Relaxed structures: Y3Pt2Ni

The amount of Cu in Y3Pt2Ni was varied, by putting it in place of one Ni atom in cells of 54 and 24 atoms. In each cell the atoms and the lattice relaxed.

Y3Pt2Ni (P4/mmm), relaxed in optPBE-vdW (VASP) (doubtful: the k-mesh, or the interpolation on it, may be too coarse):
{"group": "P4/mmm", "cell": {"a": 3.473, "c": 10.406}, "sites": [["Ni", "1d", 0.5, 0.5, 0.5], ["Pt", "2h", 0.5, 0.5, 0.1698], ["Y", "1a", 0, 0, 0], ["Y", "2g", 0, 0, 0.3387]]}

Y3Pt2Ni (P4/mmm), relaxed in WC (Quantum ESPRESSO) (doubtful: the k-mesh, or the interpolation on it, may be too coarse):
{"group": "P4/mmm", "cell": {"a": 3.421, "c": 10.238}, "sites": [["Ni", "1d", 0.5, 0.5, 0.5], ["Pt", "2h", 0.5, 0.5, 0.17], ["Y", "1a", 0, 0, 0], ["Y", "2g", 0, 0, 0.3391]]}

Y3Pt2Ni (P4/mmm), relaxed in HSE06 (our DFT code) (doubtful: the k-mesh, or the interpolation on it, may be too coarse):
{"group": "P4/mmm", "cell": {"a": 3.45, "c": 10.365}, "sites": [["Ni", "1d", 0.5, 0.5, 0.5], ["Pt", "2h", 0.5, 0.5, 0.1697], ["Y", "1a", 0, 0, 0], ["Y", "2g", 0, 0, 0.3382]]}

Y3Pt2Ni (P4/mmm), relaxed in HISS (our DFT code) (doubtful: the k-mesh, or the interpolation on it, may be too coarse):
{"group": "P4/mmm", "cell": {"a": 3.448, "c": 10.371}, "sites": [["Ni", "1d", 0.5, 0.5, 0.5], ["Pt", "2h", 0.5, 0.5, 0.1694], ["Y", "1a", 0, 0, 0], ["Y", "2g", 0, 0, 0.3382]]}

Cu substituting for Ni in Y3Pt2Ni (P4/mmm), 11.1% Cu, relaxed in r2SCAN (our DFT code) (doubtful: the k-mesh, or the interpolation on it, may be too coarse):
{"group": "P4/mmm", "cell": {"a": 10.376, "c": 10.315}, "sites": [["Cu", "1b", 0, 0, 0.5], ["Ni", "4k", 0.3341, 0.3341, 0.5], ["Ni", "4m", 0, 0.3345, 0.5], ["Pt", "2g", 0, 0, 0.1711], ["Pt", "8r", 0.3339, 0.3339, 0.1692], ["Pt", "8s", 0, 0.3335, 0.1694], ["Y", "1c", 0.5, 0.5, 0], ["Y", "2h", 0.5, 0.5, 0.3374], ["Y", "4j", 0.1667, 0.1667, 0], ["Y", "4n", 0.1665, 0.5, 0], ["Y", "8r", 0.1684, 0.1684, 0.3359], ["Y", "8t", 0.1668, 0.5, 0.3372]]}

Cu substituting for Ni in Y3Pt2Ni (P4/mmm), 11.1% Cu, relaxed in PBEsol (our DFT code) (doubtful: the k-mesh, or the interpolation on it, may be too coarse):
{"group": "P4/mmm", "cell": {"a": 10.277, "c": 10.216}, "sites": [["Cu", "1b", 0, 0, 0.5], ["Ni", "4k", 0.334, 0.334, 0.5], ["Ni", "4m", 0, 0.3332, 0.5], ["Pt", "2g", 0, 0, 0.1712], ["Pt", "8r", 0.3339, 0.3339, 0.1691], ["Pt", "8s", 0, 0.3335, 0.1694], ["Y", "1c", 0.5, 0.5, 0], ["Y", "2h", 0.5, 0.5, 0.3379], ["Y", "4j", 0.1667, 0.1667, 0], ["Y", "4n", 0.1665, 0.5, 0], ["Y", "8r", 0.1685, 0.1685, 0.3364], ["Y", "8t", 0.1667, 0.5, 0.3377]]}

Cu substituting for Ni in Y3Pt2Ni (P4/mmm), 11.1% Cu, relaxed in optPBE-vdW (VASP) (doubtful: the k-mesh, or the interpolation on it, may be too coarse):
{"group": "P4/mmm", "cell": {"a": 10.442, "c": 10.38}, "sites": [["Cu", "1b", 0, 0, 0.5], ["Ni", "4k", 0.334, 0.334, 0.5], ["Ni", "4m", 0, 0.3331, 0.5], ["Pt", "2g", 0, 0, 0.1714], ["Pt", "8r", 0.3338, 0.3338, 0.1693], ["Pt", "8s", 0, 0.3336, 0.1694], ["Y", "1c", 0.5, 0.5, 0], ["Y", "2h", 0.5, 0.5, 0.3375], ["Y", "4j", 0.1667, 0.1667, 0], ["Y", "4n", 0.1666, 0.5, 0], ["Y", "8r", 0.1685, 0.1685, 0.336], ["Y", "8t", 0.1667, 0.5, 0.3374]]}

Cu substituting for Ni in Y3Pt2Ni (P4/mmm), 11.1% Cu, relaxed in r2SCAN+rVV10 (our DFT code) (doubtful: the k-mesh, or the interpolation on it, may be too coarse):
{"group": "P4/mmm", "cell": {"a": 10.331, "c": 10.272}, "sites": [["Cu", "1b", 0, 0, 0.5], ["Ni", "4k", 0.3341, 0.3341, 0.5], ["Ni", "4m", 0, 0.3344, 0.5], ["Pt", "2g", 0, 0, 0.1709], ["Pt", "8r", 0.3339, 0.3339, 0.169], ["Pt", "8s", 0, 0.3335, 0.1693], ["Y", "1c", 0.5, 0.5, 0], ["Y", "2h", 0.5, 0.5, 0.3376], ["Y", "4j", 0.1667, 0.1667, 0], ["Y", "4n", 0.1665, 0.5, 0], ["Y", "8r", 0.1684, 0.1684, 0.3362], ["Y", "8t", 0.1668, 0.5, 0.3375]]}

Cu substituting for Ni in Y3Pt2Ni (P4/mmm), 11.1% Cu, relaxed in HSE06 (our DFT code) (doubtful: the k-mesh, or the interpolation on it, may be too coarse):
{"group": "P4/mmm", "cell": {"a": 10.388, "c": 10.323}, "sites": [["Cu", "1b", 0, 0, 0.5], ["Ni", "4k", 0.3343, 0.3343, 0.5], ["Ni", "4m", 0, 0.3348, 0.5], ["Pt", "2g", 0, 0, 0.1716], ["Pt", "8r", 0.3341, 0.3341, 0.1694], ["Pt", "8s", 0, 0.3337, 0.1695], ["Y", "1c", 0.5, 0.5, 0], ["Y", "2h", 0.5, 0.5, 0.3369], ["Y", "4j", 0.1667, 0.1667, 0], ["Y", "4n", 0.1666, 0.5, 0], ["Y", "8r", 0.1688, 0.1688, 0.3348], ["Y", "8t", 0.1667, 0.5, 0.3366]]}

Cu substituting for Ni in Y3Pt2Ni (P4/mmm), 11.1% Cu, relaxed in HISS (our DFT code) (doubtful: the k-mesh, or the interpolation on it, may be too coarse):
{"group": "P4/mmm", "cell": {"a": 10.388, "c": 10.323}, "sites": [["Cu", "1b", 0, 0, 0.5], ["Ni", "4k", 0.3343, 0.3343, 0.5], ["Ni", "4m", 0, 0.3348, 0.5], ["Pt", "2g", 0, 0, 0.1716], ["Pt", "8r", 0.3341, 0.3341, 0.1692], ["Pt", "8s", 0, 0.3336, 0.1694], ["Y", "1c", 0.5, 0.5, 0], ["Y", "2h", 0.5, 0.5, 0.3368], ["Y", "4j", 0.1667, 0.1667, 0], ["Y", "4n", 0.1666, 0.5, 0], ["Y", "8r", 0.1689, 0.1689, 0.3346], ["Y", "8t", 0.1668, 0.5, 0.3365]]}

Cu substituting for Ni in Y3Pt2Ni (P4/mmm), 25% Cu, relaxed in r2SCAN (our DFT code) (doubtful: the k-mesh, or the interpolation on it, may be too coarse):
{"group": "I4/mmm", "cell": {"a": 6.919, "c": 20.686}, "sites": [["Cu", "2b", 0, 0, 0.5], ["Ni", "2a", 0, 0, 0], ["Ni", "4c", 0, 0.5, 0], ["Pt", "4e", 0, 0, 0.1656], ["Pt", "4e", 0, 0, 0.3354], ["Pt", "8g", 0, 0.5, 0.166], ["Y", "8f", 0.25, 0.25, 0.25], ["Y", "16m", 0.2484, 0.2484, 0.081]]}

Cu substituting for Ni in Y3Pt2Ni (P4/mmm), 25% Cu, relaxed in PBEsol (our DFT code) (doubtful: the k-mesh, or the interpolation on it, may be too coarse):
{"group": "I4/mmm", "cell": {"a": 6.849, "c": 20.511}, "sites": [["Cu", "2b", 0, 0, 0.5], ["Ni", "2a", 0, 0, 0], ["Ni", "4c", 0, 0.5, 0], ["Pt", "4e", 0, 0, 0.1658], ["Pt", "4e", 0, 0, 0.3355], ["Pt", "8g", 0, 0.5, 0.1659], ["Y", "8f", 0.25, 0.25, 0.25], ["Y", "16m", 0.2483, 0.2483, 0.0809]]}

Cu substituting for Ni in Y3Pt2Ni (P4/mmm), 25% Cu, relaxed in optPBE-vdW (VASP) (doubtful: the k-mesh, or the interpolation on it, may be too coarse):
{"group": "I4/mmm", "cell": {"a": 6.966, "c": 20.813}, "sites": [["Cu", "2b", 0, 0, 0.5], ["Ni", "2a", 0, 0, 0], ["Ni", "4c", 0, 0.5, 0], ["Pt", "4e", 0, 0, 0.1657], ["Pt", "4e", 0, 0, 0.3357], ["Pt", "8g", 0, 0.5, 0.1659], ["Y", "8f", 0.25, 0.25, 0.25], ["Y", "16m", 0.2482, 0.2482, 0.0811]]}

Cu substituting for Ni in Y3Pt2Ni (P4/mmm), 25% Cu, relaxed in WC (Quantum ESPRESSO) (doubtful: the k-mesh, or the interpolation on it, may be too coarse):
{"group": "I4/mmm", "cell": {"a": 6.852, "c": 20.526}, "sites": [["Cu", "2b", 0, 0, 0.5], ["Ni", "2a", 0, 0, 0], ["Ni", "4c", 0, 0.5, 0], ["Pt", "4e", 0, 0, 0.1659], ["Pt", "4e", 0, 0, 0.3355], ["Pt", "8g", 0, 0.5, 0.1657], ["Y", "8f", 0.25, 0.25, 0.25], ["Y", "16m", 0.2482, 0.2482, 0.0808]]}

Cu substituting for Ni in Y3Pt2Ni (P4/mmm), 25% Cu, relaxed in r2SCAN+rVV10 (our DFT code) (doubtful: the k-mesh, or the interpolation on it, may be too coarse):
{"group": "I4/mmm", "cell": {"a": 6.888, "c": 20.607}, "sites": [["Cu", "2b", 0, 0, 0.5], ["Ni", "2a", 0, 0, 0], ["Ni", "4c", 0, 0.5, 0], ["Pt", "4e", 0, 0, 0.1657], ["Pt", "4e", 0, 0, 0.3353], ["Pt", "8g", 0, 0.5, 0.166], ["Y", "8f", 0.25, 0.25, 0.25], ["Y", "16m", 0.2484, 0.2484, 0.0809]]}

Cu substituting for Ni in Y3Pt2Ni (P4/mmm), 25% Cu, relaxed in HSE06 (our DFT code) (doubtful: the k-mesh, or the interpolation on it, may be too coarse):
{"group": "I4/mmm", "cell": {"a": 6.934, "c": 20.689}, "sites": [["Cu", "2b", 0, 0, 0.5], ["Ni", "2a", 0, 0, 0], ["Ni", "4c", 0, 0.5, 0], ["Pt", "4e", 0, 0, 0.1657], ["Pt", "4e", 0, 0, 0.3358], ["Pt", "8g", 0, 0.5, 0.1667], ["Y", "8f", 0.25, 0.25, 0.25], ["Y", "16m", 0.2482, 0.2482, 0.0815]]}

Cu substituting for Ni in Y3Pt2Ni (P4/mmm), 25% Cu, relaxed in HISS (our DFT code) (doubtful: the k-mesh, or the interpolation on it, may be too coarse):
{"group": "I4/mmm", "cell": {"a": 6.933, "c": 20.688}, "sites": [["Cu", "2b", 0, 0, 0.5], ["Ni", "2a", 0, 0, 0], ["Ni", "4c", 0, 0.5, 0], ["Pt", "4e", 0, 0, 0.1659], ["Pt", "4e", 0, 0, 0.3355], ["Pt", "8g", 0, 0.5, 0.1669], ["Y", "8f", 0.25, 0.25, 0.25], ["Y", "16m", 0.2482, 0.2482, 0.0815]]}
